Relaxed structures: Sr3Mn2O7

In Sr3Mn2O7, one Mn atom in 8 was replaced by Fe or Re. All runs used one cell of 48 atoms, in which the atoms and the lattice relaxed.

Fe substituting for Mn in Sr3Mn2O7 (I4/mmm), 1 in 8, spin-polarized, not the ground state, relaxed in r2SCAN:
48
Lattice="-7.6243 0 0 0 -7.6243 0 1.9061 1.9061 9.9959" pbc="T T T"
O -5.717 -5.718 0.007
O -5.718 -1.906 0.005
O -1.906 -1.905 0.007
Mn -5.718 -5.718 1.934
O -3.805 -5.718 1.903
O -0.007 -5.717 1.9
O -5.72 -3.812 1.914
O -1.905 -3.819 1.9
Mn -5.718 -1.906 1.935
O -3.812 -1.906 1.915
Mn -1.906 -1.906 1.934
O 0 -1.908 1.914
O -5.718 0 1.915
O -1.906 0.007 1.903
Mn -1.906 -5.718 1.963
Sr -3.818 -3.806 3.661
Sr 0.006 -3.806 3.655
Sr -3.818 -0.006 3.659
Sr 0.006 -0.006 3.661
O -5.721 -5.716 3.826
O -1.903 -5.716 3.827
O -5.72 -1.908 3.831
O -1.904 -1.909 3.826
O -3.811 -3.813 6.162
O -0.001 -3.813 6.192
O -3.811 0.001 6.167
O -0.001 0.001 6.162
Sr -5.717 -5.719 6.341
Sr -1.907 -5.719 6.347
Sr -5.717 -1.905 6.343
Sr -1.907 -1.905 6.341
O -3.812 -5.723 8.089
O 0 -5.728 8.079
O -5.709 -3.812 8.079
Mn -3.812 -3.812 8.059
O -1.916 -3.813 8.079
Fe 0 -3.812 8.085
O -3.812 -1.902 8.088
O 0 -1.896 8.079
O -5.714 0 8.088
Mn -3.812 0 8.056
O -1.91 0.001 8.089
Mn 0 0 8.059
O -0.001 -3.813 9.945
Sr -5.711 -1.899 9.992
Sr -1.913 -1.899 9.994
Sr -5.711 1.899 9.994
Sr -1.913 1.899 9.995

Fe substituting for Mn in Sr3Mn2O7 (I4/mmm), 1 in 8, spin-polarized, not the ground state, relaxed in PBEsol:
48
Lattice="-7.579 0 0 0 -7.579 0 1.8948 1.8948 9.925" pbc="T T T"
O -5.684 -5.685 0
Sr -7.569 -3.78 0.001
Sr -3.799 -3.78 0.002
O -5.684 -1.894 0.004
O -1.895 -1.895 0
Sr -7.569 -0.009 0.002
Sr -3.799 -0.01 0.003
Mn -5.685 -5.684 1.932
O -3.782 -5.684 1.881
O -0.008 -5.683 1.88
O -5.686 -3.79 1.9
O -1.893 -3.797 1.88
Mn -5.685 -1.895 1.93
O -3.789 -1.895 1.903
Mn -1.895 -1.895 1.932
O -0.001 -1.897 1.9
O -5.684 0.001 1.903
O -1.895 0.007 1.881
Mn -1.895 -5.684 1.965
Sr -3.797 -3.782 3.631
Sr 0.008 -3.782 3.627
Sr -3.797 -0.008 3.629
Sr 0.008 -0.008 3.631
O -5.687 -5.682 3.81
O -1.893 -5.682 3.812
O -5.687 -1.897 3.817
O -1.892 -1.897 3.81
O -3.789 -3.79 6.111
O -0.001 -3.79 6.14
O -3.789 0.001 6.112
O -0.001 0.001 6.111
Sr -5.682 -5.686 6.298
Sr -1.897 -5.686 6.303
Sr -5.682 -1.893 6.3
Sr -1.897 -1.893 6.298
O -3.789 -5.687 8.031
O 0 -5.68 8.019
O -5.689 -3.79 8.018
Mn -3.789 -3.789 7.999
O -1.89 -3.79 8.019
Fe 0 -3.789 8.023
O -3.789 -1.892 8.031
O 0 -1.899 8.018
O -5.682 0.001 8.031
Mn -3.789 0 7.993
O -1.897 0.001 8.031
Mn 0 0 7.999
O 0 -3.79 9.868

Re substituting for Mn in Sr3Mn2O7 (I4/mmm), 1 in 8, spin-polarized, not the ground state, relaxed in r2SCAN:
48
Lattice="-7.719 -0.0003 0 -0.0003 -7.719 0 1.9298 1.9298 10.0004" pbc="T T T"
O -5.787 -1.928 0.01
Sr -7.645 -3.786 0.055
Sr -3.931 -3.786 0.061
Sr -7.646 -0.072 0.061
Sr -3.932 -0.073 0.058
O -3.846 -5.788 1.884
O -0.014 -5.787 1.888
O -5.791 -3.858 1.92
O -1.928 -3.873 1.888
O -3.862 -1.932 1.922
O 0.002 -1.932 1.92
O -5.791 -0.002 1.922
O -1.928 0.013 1.884
Mn -5.789 -5.789 1.95
Mn -1.93 -5.789 2.009
Mn -5.789 -1.93 1.978
Mn -1.93 -1.93 1.95
Sr -3.867 -3.854 3.645
Sr 0.007 -3.853 3.614
Sr -3.864 -0.005 3.615
Sr 0.006 -0.007 3.645
O -5.789 -5.787 3.845
O -1.927 -1.929 3.845
O -1.93 -5.79 3.854
O -5.792 -1.933 3.868
O -3.859 0 6.13
O -3.856 -3.859 6.168
O -0.002 -3.861 6.192
O 0 0.004 6.168
Sr -5.714 -5.867 6.317
Sr -2.007 -5.867 6.33
Sr -5.713 -1.853 6.324
Sr -2.007 -1.854 6.317
O -3.86 -5.795 8.082
O -0.001 -5.784 8.063
O -5.794 -3.861 8.061
Mn -3.859 -3.86 8.075
O -1.925 -3.861 8.063
Re 0 -3.859 8.081
O -3.859 -1.925 8.086
O -0.001 -1.935 8.061
O -5.784 0 8.086
Mn -3.86 0 8.085
O -1.935 0 8.082
Mn 0 0 8.075
O 0.001 -3.859 9.92
O -3.862 -3.863 9.976
O -0.003 -0.002 9.976

Re substituting for Mn in Sr3Mn2O7 (I4/mmm), 1 in 8, spin-polarized, not the ground state, relaxed in PBEsol:
48
Lattice="-7.6378 -0.0003 0.0001 -0.0003 -7.6378 0.0001 1.9094 1.9094 9.9562" pbc="T T T"
O -5.729 -1.911 0.004
Sr -7.569 -3.75 0.06
Sr -3.888 -3.751 0.064
Sr -7.57 -0.069 0.064
Sr -3.888 -0.07 0.06
Mn -5.728 -5.729 1.946
O -3.814 -5.727 1.878
O -0.006 -5.727 1.886
O -5.73 -3.816 1.91
O -1.908 -3.825 1.886
O -3.822 -1.911 1.906
Mn -1.91 -1.909 1.946
O 0.003 -1.911 1.91
O -5.73 -0.003 1.906
O -1.908 0.005 1.878
Mn -1.91 -5.729 1.977
Mn -5.728 -1.91 1.979
Sr -3.818 -3.82 3.631
Sr -0.002 -3.82 3.606
Sr -3.818 0.001 3.601
Sr -0.001 0.001 3.631
O -5.725 -5.73 3.834
O -1.913 -5.732 3.834
O -1.911 -1.906 3.834
O -5.727 -1.908 3.852
O -3.815 -3.821 6.127
O -0.005 -3.823 6.135
O -3.817 0.002 6.101
O -0.002 0.004 6.127
Sr -5.66 -5.798 6.283
Sr -1.979 -5.798 6.29
Sr -5.659 -1.84 6.289
Sr -1.979 -1.84 6.283
O -3.818 -5.731 8.046
O 0 -5.736 8.037
O -5.721 -3.818 8.03
Mn -3.819 -3.819 8.036
O -1.917 -3.819 8.037
O -3.818 -1.907 8.045
O 0.001 -1.902 8.03
O -5.726 0.001 8.045
Mn -3.819 0 8.044
O -1.912 0.001 8.046
Mn 0 0 8.036
Re 0 -3.819 8.05
O -3.823 -3.818 9.937
O 0.003 -3.816 9.923
O 0.001 -0.004 9.937
